Relaxed structures: Nb3Ge

In Nb3Ge, one Nb atom in 24 was replaced by Al, As or Y. All runs used one cell of 32 atoms, in which the atoms and the lattice relaxed.

Al substituting for Nb in Nb3Ge (Pm-3n), 1 in 24, relaxed in r2SCAN:
{"group": "I-4m2", "cell": {"a": 10.274, "c": 10.31}, "sites": [["Al", "2d", 0, 0.5, 0.75], ["Ge", "8i", 0, 0.2437, 0.8804], ["Ge", "8i", 0, 0.2485, 0.3747], ["Nb", "2a", 0, 0, 0], ["Nb", "2b", 0, 0, 0.5], ["Nb", "2c", 0, 0.5, 0.25], ["Nb", "4e", 0, 0, 0.2503], ["Nb", "4f", 0, 0.5, 0.0037], ["Nb", "16j", 0.1241, 0.2509, 0.6241], ["Nb", "16j", 0.1261, 0.2497, 0.1255]]}

Al substituting for Nb in Nb3Ge (Pm-3n), 1 in 24, relaxed in PBEsol:
{"group": "I-4m2", "cell": {"a": 10.195, "c": 10.229}, "sites": [["Al", "2d", 0, 0.5, 0.75], ["Ge", "8i", 0, 0.244, 0.8803], ["Ge", "8i", 0, 0.2486, 0.3746], ["Nb", "2a", 0, 0, 0], ["Nb", "2b", 0, 0, 0.5], ["Nb", "2c", 0, 0.5, 0.25], ["Nb", "4e", 0, 0, 0.2499], ["Nb", "4f", 0, 0.5, 0.0041], ["Nb", "16j", 0.1239, 0.2509, 0.6243], ["Nb", "16j", 0.1259, 0.2496, 0.1254]]}

Al substituting for Nb in Nb3Ge (Pm-3n), 1 in 24, relaxed in HSE06:
{"group": "I-4m2", "cell": {"a": 10.24, "c": 10.279}, "sites": [["Al", "2d", 0, 0.5, 0.75], ["Ge", "8i", 0, 0.2424, 0.8812], ["Ge", "8i", 0, 0.2482, 0.375], ["Nb", "2a", 0, 0, 0], ["Nb", "2b", 0, 0, 0.5], ["Nb", "2c", 0, 0.5, 0.25], ["Nb", "4e", 0, 0, 0.2506], ["Nb", "4f", 0, 0.5, 0.0037], ["Nb", "16j", 0.1245, 0.2506, 0.6233], ["Nb", "16j", 0.1263, 0.2498, 0.1259]]}

As substituting for Nb in Nb3Ge (Pm-3n), 1 in 24, relaxed in r2SCAN:
{"group": "I-4m2", "cell": {"a": 10.304, "c": 10.275}, "sites": [["As", "2d", 0, 0.5, 0.75], ["Ge", "8i", 0, 0.2356, 0.8819], ["Ge", "8i", 0, 0.2495, 0.3755], ["Nb", "2a", 0, 0, 0], ["Nb", "2b", 0, 0, 0.5], ["Nb", "2c", 0, 0.5, 0.25], ["Nb", "4e", 0, 0, 0.2522], ["Nb", "4f", 0, 0.5, 0.502], ["Nb", "16j", 0.1251, 0.2512, 0.1244], ["Nb", "16j", 0.1254, 0.2501, 0.6262]]}

As substituting for Nb in Nb3Ge (Pm-3n), 1 in 24, relaxed in PBEsol:
{"group": "I-4m2", "cell": {"a": 10.222, "c": 10.195}, "sites": [["As", "2d", 0, 0.5, 0.75], ["Ge", "8i", 0, 0.237, 0.8813], ["Ge", "8i", 0, 0.2495, 0.3754], ["Nb", "2a", 0, 0, 0], ["Nb", "2b", 0, 0, 0.5], ["Nb", "2c", 0, 0.5, 0.25], ["Nb", "4e", 0, 0, 0.2518], ["Nb", "4f", 0, 0.5, 0.5013], ["Nb", "16j", 0.1251, 0.2511, 0.1243], ["Nb", "16j", 0.1253, 0.2504, 0.6263]]}

As substituting for Nb in Nb3Ge (Pm-3n), 1 in 24, relaxed in HSE06:
{"group": "I-4m2", "cell": {"a": 10.263, "c": 10.246}, "sites": [["As", "2d", 0, 0.5, 0.75], ["Ge", "8i", 0, 0.2353, 0.8823], ["Ge", "8i", 0, 0.2494, 0.3757], ["Nb", "2a", 0, 0, 0], ["Nb", "2b", 0, 0, 0.5], ["Nb", "2c", 0, 0.5, 0.25], ["Nb", "4e", 0, 0, 0.2521], ["Nb", "4f", 0, 0.5, 0.503], ["Nb", "16j", 0.125, 0.2514, 0.1245], ["Nb", "16j", 0.1254, 0.2502, 0.6258]]}

Y substituting for Nb in Nb3Ge (Pm-3n), 1 in 24, relaxed in r2SCAN:
{"group": "I-4m2", "cell": {"a": 10.338, "c": 10.394}, "sites": [["Ge", "8i", 0, 0.2425, 0.8778], ["Ge", "8i", 0, 0.2468, 0.3724], ["Nb", "2a", 0, 0, 0], ["Nb", "2b", 0, 0, 0.5], ["Nb", "2c", 0, 0.5, 0.25], ["Nb", "4e", 0, 0, 0.2502], ["Nb", "4f", 0, 0.5, 0.0141], ["Nb", "16j", 0.1247, 0.2455, 0.6184], ["Nb", "16j", 0.1255, 0.2492, 0.1274], ["Y", "2d", 0, 0.5, 0.75]]}

Y substituting for Nb in Nb3Ge (Pm-3n), 1 in 24, relaxed in PBEsol:
{"group": "I-4m2", "cell": {"a": 10.253, "c": 10.298}, "sites": [["Ge", "8i", 0, 0.2429, 0.8779], ["Ge", "8i", 0, 0.2474, 0.3727], ["Nb", "2a", 0, 0, 0], ["Nb", "2b", 0, 0, 0.5], ["Nb", "2c", 0, 0.5, 0.25], ["Nb", "4e", 0, 0, 0.2501], ["Nb", "4f", 0, 0.5, 0.0123], ["Nb", "16j", 0.125, 0.2461, 0.6192], ["Nb", "16j", 0.1253, 0.2491, 0.1272], ["Y", "2d", 0, 0.5, 0.75]]}

Y substituting for Nb in Nb3Ge (Pm-3n), 1 in 24, relaxed in r2SCAN+SOC:
{"group": "I-4m2", "cell": {"a": 10.341, "c": 10.388}, "sites": [["Ge", "8i", 0, 0.2426, 0.8779], ["Ge", "8i", 0, 0.2468, 0.3722], ["Nb", "2a", 0, 0, 0], ["Nb", "2b", 0, 0, 0.5], ["Nb", "2c", 0, 0.5, 0.25], ["Nb", "4e", 0, 0, 0.2501], ["Nb", "4f", 0, 0.5, 0.0143], ["Nb", "16j", 0.1248, 0.2456, 0.6181], ["Nb", "16j", 0.1256, 0.2491, 0.1276], ["Y", "2d", 0, 0.5, 0.75]]}

Y substituting for Nb in Nb3Ge (Pm-3n), 1 in 24, relaxed in HSE06:
{"group": "I-4m2", "cell": {"a": 10.309, "c": 10.35}, "sites": [["Ge", "8i", 0, 0.2419, 0.8785], ["Ge", "8i", 0, 0.2462, 0.3722], ["Nb", "2a", 0, 0, 0], ["Nb", "2b", 0, 0, 0.5], ["Nb", "2c", 0, 0.5, 0.25], ["Nb", "4e", 0, 0, 0.2498], ["Nb", "4f", 0, 0.5, 0.0158], ["Nb", "16j", 0.1253, 0.2451, 0.6173], ["Nb", "16j", 0.1264, 0.2495, 0.1283], ["Y", "2d", 0, 0.5, 0.75]]}
